TiCrP8 (C2)

This crystal was derived from CrP4 (C2/c) by replacing 50% of the Cr by Ti in an ordered pattern.

The geometry is from r2SCAN (our DFT code, 500 eV cutoff) under symmetry constraints. Single-point runs followed with PBEsol+SOC (VASP). Values from PBEsol (our DFT code) and the machine-learned potential MACE-MPA-0 follow a separate relaxation.

Computing times, on virtual CPUs of a shared AMD EPYC server
Method | k-points | One run
r2SCAN (our DFT code) | 7×7×6 | 2.3 min on 2 CPUs
r2SCAN (VASP) | 7×7×6 | not given
PBEsol (our DFT code) | 7×7×6 | 2.2 min on 1 CPU
PBEsol+SOC (VASP) | 7×7×6 | not given
r2SCAN (our DFT code, second run) | 7×7×6 | 3.4 min on 1 CPU
MS0 (VASP) | 7×7×6 | not given
HSE06 (VASP) | 6×6×6 | not given
MACE-MPA-0 | n/a | under 1 s on 1 CPU
PBEsol+DMFT (w2dynamics) | 8×6×8 | not given
One run is the wall time to compute the 10-atom cell from scratch, at fixed geometry with those k-points, plus any analysis of its bands, orbitals and charges, which differs between methods. HSE06 (VASP) takes its exact exchange from every second k-point along each axis. DMFT's k-points and times are for primitive cells, which can have fewer atoms, and one run covers its bands and all the iterations of its loop.

r2SCAN tends to overstate a metal's moments. The formation energy's elemental references include orthorhombic P. The density of states is a broadened average over interpolated bands, and can be 20% or more from the value at the Fermi level itself. The spins were started parallel, and another order may lie lower.

Monoclinic, C2 (No. 5), with a = 5.292 Å, b = 11.061 Å, c = 6.004 Å, β = 111.5°
P 4c (0.227, 0.2758, 0.061), 4c (0.279, 0.2299, 0.435), 4c (0.221, 0.4095, 0.578), 4c (0.225, 0.5874, 0.066)
Ti 2b (0, 0.0639, 1/2)
Cr 2a (0, 0.9309, 0)

At 0 K, MACE-MPA-0 finds no imaginary vibration in a supercell of 80 atoms. Its r2SCAN energy of mixing from CrP4 and TiP4 in the C2/c structure is −5 meV/atom.

Property | Method and value
Formation energy (eV/atom) | PBEsol gives −0.424, MACE-MPA-0 gives −0.372
Spin moment per atom (μB) | PBEsol gives 0.03, PBEsol+SOC gives 0.05
Volume per atom (Å³) | PBEsol gives 15.54, MACE-MPA-0 gives 15.74
Bulk modulus (GPa) | MACE-MPA-0 gives 94
Density of states within 0.4 eV of E_F (states/eV per atom) | PBEsol gives 0.40, PBEsol+SOC gives 0.41

The hybrid HSE06 in our DFT code has no result, as its electronic state failed the program's own checks. Dynamical mean-field theory (PBEsol+DMFT in w2dynamics; U = 4.5 eV and J = 0.7 eV on Cr d; U = 3.7 eV and J = 0.57 eV on Ti d; a static U of 2 eV on P p) describes the paramagnet at 600 K. Such results depend on U and J, and some true Mott insulators stay metals. The paramagnet is a Fermi liquid. It has a mass enhancement of 1.5 and no large unscreened d moment.